Magnetic moments of Y2Fe15Ga2 (R-3m)

The starting structure is Materials Project mp-1188725.

VASP relaxed the atoms and the lattice in PBE, with PBE PAW potentials (Fe_pv, Ga_d, Y_sv), a 520 eV cutoff, Gaussian smearing of 0.1 eV and 4×4×4 k-points along the computed cell's own vectors. The spins are collinear and spin–orbit coupling is left out, so no moment has an orbital part. An atom's moment is the part within a sphere round it, so the atoms' moments needn't add up to the cell's. In a test, such moments on V to Ni lay typically 0.2 to 0.4 μB from measured ordered moments.

Computing times, on virtual CPUs of a shared server
Method | k-points | Work | Runs | Total CPU time
PBE (VASP) | 4×4×4 | 1 cell of 19 atoms, relaxed | 3 | 77 min
A total includes any relaxation, mostly from another method's geometry, and further runs for band edges, spin states, other properties or references, whose cells and meshes can differ.

The PBE formation energy is against the pure elements, each relaxed by the same method, and has no fitted corrections. In a test on known compounds, such values lay typically 0.05 eV per atom from measured enthalpies, and over 0.18 in one case of ten. It doesn't show whether the crystal is stable against other compounds.

The crystal is trigonal (R-3m). Its 19-atom cell in extended XYZ format, in Å:
19
Lattice="4.1927 2.4207 4.1626 -4.1927 2.4207 4.1626 0 -4.8413 4.1626" pbc="T T T"
Fe 0 -2.421 2.081
Fe -2.096 1.21 2.081
Fe 2.096 1.21 2.081
Fe -1.64 2.421 4.163
Fe 2.916 0.21 4.163
Fe -1.276 -2.631 4.163
Fe 1.276 -2.631 4.163
Fe -2.916 0.21 4.163
Fe 1.64 2.421 4.163
Fe 0 -2.419 6.335
Fe -2.095 1.209 6.335
Fe 2.095 1.209 6.335
Fe 0 2.419 6.152
Fe 2.095 -1.209 6.152
Fe -2.095 -1.209 6.152
Ga 0 0 11.214
Ga 0 0 1.274
Y 0 0 8.161
Y 0 0 4.326

Spin moments in μB, in the same order of atoms:
PBE: 1.71 1.71 1.71 2.20 2.20 2.20 2.20 2.20 2.20 1.91 1.91 1.91 1.91 1.91 1.91 −0.12 −0.12 −0.35 −0.35

Net spin moment of the 19-atom cell: PBE gives 28.07 μB
Formation energy: PBE gives −0.059 eV/atom
Volume: PBE gives 13.34 Å³ per atom

In PBE the state given has antiparallel spins that don't cancel, and no gap or one of under 0.1 eV. Its spins started with sizes of 3 μB on Fe. The crystal was relaxed from a start with parallel spins. No other order was tried, so the true one is left open. The relaxation kept the symmetry of the atoms and their starting spins. Any distortions of under 0.02 Å were then averaged out.